Mn2HgS3 (Imm2)

The starting structure is that of MnS (F-43m), with 1/3 of the Mn replaced by Hg in one ordered arrangement.

How was it computed?
Structure relaxed by PBE in the program GPAW. Relaxed separately: the machine-learned potential PET-OMat-S.

Computing times, on virtual CPUs of a shared server
Method | k-points | One run
PBE (GPAW) | 9×9×9 | 3.6 min on 8 CPUs
PET-OMat-S | n/a | under 1 s on 1 CPU
One run is the wall time to compute the 6-atom cell from scratch, at fixed geometry with those k-points, plus any analysis of its bands, orbitals and charges, which differs between methods.

The density of states is a broadened average over interpolated bands, and can be 20% or more from the value at the Fermi level itself. The orbitals' densities at the program's own Fermi level add up to more than the PBE density of states. Two such values in three are over 10% too low, and some by half. The formation energy's elemental references include antiferromagnetic fcc Mn and the S8 molecule. The spins were started parallel, and another order may lie lower.

What does the calculation predict?
Formation energy (eV/atom): PBE gives −0.392, PET-OMat-S gives −0.410
Spin moment per atom (μB): PBE gives 1.67
Volume per atom (Å³): PBE gives 23.68, PET-OMat-S gives 23.68
Bulk modulus (GPa): PET-OMat-S gives 55
Density of states at E_F (states/eV per atom): PBE gives 0.05

It has no band gap in PBE, and the states at the Fermi level are mainly Mn d and S p. Local-orbital revPBE in the program SIESTA disagrees on the band gap, giving 0.34 eV.

What is known of its stability?
At 0 K, PET-OMat-S finds no imaginary vibration in a supercell of 24 atoms.

Where are the atoms?
The crystal is orthorhombic, Imm2 (No. 44), with a = 4.074 Å, b = 12.157 Å, c = 5.737 Å. Its sites are S 4d (0, 0.3248, 0.264), 2a (0, 0, 0.222); Mn 4d (0, 0.1686, 0.998); Hg 2b (0, 1/2, 0.004).